Relaxed structures: Hf2RePt

In Hf2RePt, a fraction x of the Re atoms was replaced by W. Every composition used one cell of 12 atoms with 3 of these sites, and the atoms and the lattice relaxed.

Hf2RePt (Cmmm), relaxed in r2SCAN (our DFT code):
{"group": "Cmmm", "cell": {"a": 4.704, "b": 4.709, "c": 6.396}, "sites": [["Hf", "4k", 0, 0, 0.244], ["Pt", "2c", 0, 0.5, 0.5], ["Re", "2b", 0, 0.5, 0]]}

Hf2RePt (Cmmm), relaxed in PBEsol (our DFT code):
{"group": "Cmmm", "cell": {"a": 4.673, "b": 4.675, "c": 6.356}, "sites": [["Hf", "4k", 0, 0, 0.2439], ["Pt", "2c", 0, 0.5, 0.5], ["Re", "2b", 0, 0.5, 0]]}

Hf2RePt (Cmmm), relaxed in BEEF-vdW (VASP):
{"group": "Cmmm", "cell": {"a": 4.718, "b": 4.721, "c": 6.471}, "sites": [["Hf", "4k", 0, 0, 0.2424], ["Pt", "2c", 0, 0.5, 0.5], ["Re", "2b", 0, 0.5, 0]]}

Hf2RePt (Cmmm), relaxed in HSE06 (our DFT code):
{"group": "Cmmm", "cell": {"a": 4.716, "b": 4.718, "c": 6.387}, "sites": [["Hf", "4k", 0, 0, 0.2438], ["Pt", "2c", 0, 0.5, 0.5], ["Re", "2b", 0, 0.5, 0]]}

Hf2RePt (Cmmm), relaxed in HSEsol (our DFT code):
{"group": "Cmmm", "cell": {"a": 4.681, "b": 4.684, "c": 6.334}, "sites": [["Hf", "4k", 0, 0, 0.2442], ["Pt", "2c", 0, 0.5, 0.5], ["Re", "2b", 0, 0.5, 0]]}

Hf6Re2WPt3 (Cmmm), relaxed in PBEsol (our DFT code):
{"group": "Cmmm", "cell": {"a": 4.679, "b": 14.025, "c": 6.384}, "sites": [["Hf", "4k", 0, 0, 0.244], ["Hf", "8n", 0, 0.333, 0.2429], ["Pt", "2c", 0, 0.5, 0.5], ["Pt", "4j", 0, 0.1669, 0.5], ["Re", "4i", 0, 0.167, 0], ["W", "2b", 0, 0.5, 0]]}

Hf6Re2WPt3 (Cmmm), relaxed in BEEF-vdW (VASP):
{"group": "Cmmm", "cell": {"a": 4.731, "b": 14.181, "c": 6.488}, "sites": [["Hf", "4k", 0, 0, 0.2427], ["Hf", "8n", 0, 0.3329, 0.2415], ["Pt", "2c", 0, 0.5, 0.5], ["Pt", "4j", 0, 0.1668, 0.5], ["Re", "4i", 0, 0.167, 0], ["W", "2b", 0, 0.5, 0]]}

Hf6Re2WPt3 (Cmmm), relaxed in HSE06 (our DFT code):
{"group": "Cmmm", "cell": {"a": 4.718, "b": 14.138, "c": 6.432}, "sites": [["Hf", "4k", 0, 0, 0.2429], ["Hf", "8n", 0, 0.3332, 0.2419], ["Pt", "2c", 0, 0.5, 0.5], ["Pt", "4j", 0, 0.1668, 0.5], ["Re", "4i", 0, 0.1673, 0], ["W", "2b", 0, 0.5, 0]]}

Hf6Re2WPt3 (Cmmm), relaxed in HSEsol (our DFT code):
{"group": "Cmmm", "cell": {"a": 4.684, "b": 14.03, "c": 6.375}, "sites": [["Hf", "4k", 0, 0, 0.2433], ["Hf", "8n", 0, 0.3332, 0.2423], ["Pt", "2c", 0, 0.5, 0.5], ["Pt", "4j", 0, 0.1668, 0.5], ["Re", "4i", 0, 0.1672, 0], ["W", "2b", 0, 0.5, 0]]}

Hf6ReW2Pt3 (Cmmm), relaxed in PBEsol (our DFT code):
{"group": "Cmmm", "cell": {"a": 4.683, "b": 14.041, "c": 6.42}, "sites": [["Hf", "4k", 0, 0, 0.2435], ["Hf", "8n", 0, 0.334, 0.2448], ["Pt", "2c", 0, 0.5, 0.5], ["Pt", "4j", 0, 0.1662, 0.5], ["Re", "2b", 0, 0.5, 0], ["W", "4i", 0, 0.1671, 0]]}

Hf6ReW2Pt3 (Cmmm), relaxed in HSE06 (our DFT code):
{"group": "Cmmm", "cell": {"a": 4.717, "b": 14.148, "c": 6.479}, "sites": [["Hf", "4k", 0, 0, 0.2419], ["Hf", "8n", 0, 0.3338, 0.2433], ["Pt", "2c", 0, 0.5, 0.5], ["Pt", "4j", 0, 0.1661, 0.5], ["Re", "2b", 0, 0.5, 0], ["W", "4i", 0, 0.1668, 0]]}

Hf6ReW2Pt3 (Cmmm), relaxed in HSEsol (our DFT code):
{"group": "Cmmm", "cell": {"a": 4.681, "b": 14.042, "c": 6.421}, "sites": [["Hf", "4l", 0, 0.5, 0.2423], ["Hf", "8n", 0, 0.1662, 0.2437], ["Pt", "2d", 0, 0, 0.5], ["Pt", "4j", 0, 0.3339, 0.5], ["Re", "2a", 0, 0, 0], ["W", "4i", 0, 0.3332, 0]]}

Hf2WPt (Cmmm), relaxed in r2SCAN (our DFT code):
{"group": "Cmmm", "cell": {"a": 4.715, "b": 4.717, "c": 6.511}, "sites": [["Hf", "4k", 0, 0, 0.2456], ["Pt", "2c", 0, 0.5, 0.5], ["W", "2b", 0, 0.5, 0]]}

Hf2WPt (Cmmm), relaxed in PBEsol (our DFT code):
{"group": "Cmmm", "cell": {"a": 4.685, "b": 4.689, "c": 6.457}, "sites": [["Hf", "4k", 0, 0, 0.2461], ["Pt", "2c", 0, 0.5, 0.5], ["W", "2b", 0, 0.5, 0]]}

Hf2WPt (Cmmm), relaxed in BEEF-vdW (VASP):
{"group": "Cmmm", "cell": {"a": 4.741, "b": 4.743, "c": 6.563}, "sites": [["Hf", "4k", 0, 0, 0.2449], ["Pt", "2c", 0, 0.5, 0.5], ["W", "2b", 0, 0.5, 0]]}

Hf2WPt (started in Cmmm), relaxed in HSE06 (our DFT code):
{"group": "P4/mmm", "cell": {"a": 3.337, "c": 6.526}, "sites": [["Hf", "2g", 0, 0, 0.2446], ["Pt", "1d", 0.5, 0.5, 0.5], ["W", "1c", 0.5, 0.5, 0]]}

Hf2WPt (Cmmm), relaxed in HSEsol (our DFT code):
{"group": "Cmmm", "cell": {"a": 4.684, "b": 4.685, "c": 6.467}, "sites": [["Hf", "4k", 0, 0, 0.2451], ["Pt", "2c", 0, 0.5, 0.5], ["W", "2b", 0, 0.5, 0]]}
